Relaxed structures: PtTe

Biaxial strain was applied to PtTe in the (10-10) plane. Positive strain is tensile. The atoms and the rest of the lattice relaxed, so that the only stress is the imposed one.

PtTe (R-3m), relaxed in optB88-vdW (CP2K):
{"group": "R-3m", "cell": {"a": 4.031, "c": 20.792}, "sites": [["Pt", "6c", 0, 0, 0.3687], ["Te", "6c", 0, 0, 0.0973]]}

PtTe (R-3m), -1.2% biaxial strain in the (10-10) plane, relaxed in r2SCAN+D3(BJ) (VASP):
{"group": "C2/m", "cell": {"a": 6.927, "b": 3.911, "c": 7.004, "beta": 108.61}, "sites": [["Pt", "4i", 0.1293, 0.5, 0.8883], ["Te", "4i", 0.1006, 0, 0.2969]]}

PtTe (R-3m), -1.2% biaxial strain in the (10-10) plane, relaxed in rev-vdW-DF2 (VASP):
{"group": "C2/m", "cell": {"a": 6.982, "b": 3.939, "c": 7.019, "beta": 108.69}, "sites": [["Pt", "4i", 0.1297, 0.5, 0.8898], ["Te", "4i", 0.101, 0, 0.298]]}

PtTe (R-3m), -1.2% biaxial strain in the (10-10) plane, relaxed in optB88-vdW (CP2K):
{"group": "C2/m", "cell": {"a": 7.054, "b": 3.982, "c": 7.216, "beta": 108.34}, "sites": [["Pt", "4i", 0.1309, 0.5, 0.893], ["Te", "4i", 0.0995, 0, 0.2943]]}

PtTe (R-3m), -2.4% biaxial strain in the (10-10) plane, relaxed in r2SCAN+D3(BJ) (VASP):
{"group": "C2/m", "cell": {"a": 7.008, "b": 3.863, "c": 6.914, "beta": 108.5}, "sites": [["Pt", "4i", 0.1285, 0.5, 0.8876], ["Te", "4i", 0.1036, 0, 0.2991]]}

PtTe (R-3m), -2.4% biaxial strain in the (10-10) plane, relaxed in rev-vdW-DF2 (VASP):
{"group": "C2/m", "cell": {"a": 7.068, "b": 3.891, "c": 6.927, "beta": 108.54}, "sites": [["Pt", "4i", 0.1291, 0.5, 0.8891], ["Te", "4i", 0.1038, 0, 0.3]]}

PtTe (R-3m), -2.4% biaxial strain in the (10-10) plane, relaxed in r2SCAN+rVV10 (VASP):
{"group": "C2/m", "cell": {"a": 7.018, "b": 3.87, "c": 6.963, "beta": 108.38}, "sites": [["Pt", "4i", 0.1289, 0.5, 0.8883], ["Te", "4i", 0.1029, 0, 0.2975]]}

PtTe (R-3m), -2.4% biaxial strain in the (10-10) plane, relaxed in optB88-vdW (CP2K):
{"group": "C2/m", "cell": {"a": 7.133, "b": 3.934, "c": 7.121, "beta": 108.18}, "sites": [["Pt", "4i", 0.1303, 0.5, 0.8922], ["Te", "4i", 0.1021, 0, 0.2967]]}

PtTe (R-3m), -3.6% biaxial strain in the (10-10) plane, relaxed in r2SCAN+D3(BJ) (VASP):
{"group": "C2/m", "cell": {"a": 7.097, "b": 3.816, "c": 6.827, "beta": 108.47}, "sites": [["Pt", "4i", 0.1276, 0.5, 0.8869], ["Te", "4i", 0.1071, 0, 0.3009]]}

PtTe (R-3m), -3.6% biaxial strain in the (10-10) plane, relaxed in rev-vdW-DF2 (VASP):
{"group": "C2/m", "cell": {"a": 7.16, "b": 3.843, "c": 6.838, "beta": 108.47}, "sites": [["Pt", "4i", 0.1283, 0.5, 0.8885], ["Te", "4i", 0.1068, 0, 0.3017]]}

PtTe (R-3m), -3.6% biaxial strain in the (10-10) plane, relaxed in optB88-vdW (CP2K):
{"group": "C2/m", "cell": {"a": 7.219, "b": 3.885, "c": 7.028, "beta": 108.07}, "sites": [["Pt", "4i", 0.1296, 0.5, 0.8915], ["Te", "4i", 0.1049, 0, 0.2988]]}

PtTe (R-3m), -3.6% biaxial strain in the (10-10) plane, other dimensions held, relaxed in r2SCAN+D3(BJ) (VASP):
{"group": "C2/m", "cell": {"a": 6.856, "b": 3.816, "c": 6.868, "beta": 109.43}, "sites": [["Pt", "4i", 0.1265, 0.5, 0.8855], ["Te", "4i", 0.1095, 0, 0.3074]]}

PtTe (R-3m), -3.6% biaxial strain in the (10-10) plane, other dimensions held, relaxed in rev-vdW-DF2 (VASP):
{"group": "C2/m", "cell": {"a": 6.905, "b": 3.843, "c": 6.884, "beta": 109.53}, "sites": [["Pt", "4i", 0.1271, 0.5, 0.887], ["Te", "4i", 0.1095, 0, 0.3084]]}

PtTe (R-3m), -3.6% biaxial strain in the (10-10) plane, other dimensions held, relaxed in optB88-vdW (CP2K):
{"group": "C2/m", "cell": {"a": 6.981, "b": 3.885, "c": 7.077, "beta": 109.2}, "sites": [["Pt", "4i", 0.1281, 0.5, 0.89], ["Te", "4i", 0.1084, 0, 0.3047]]}
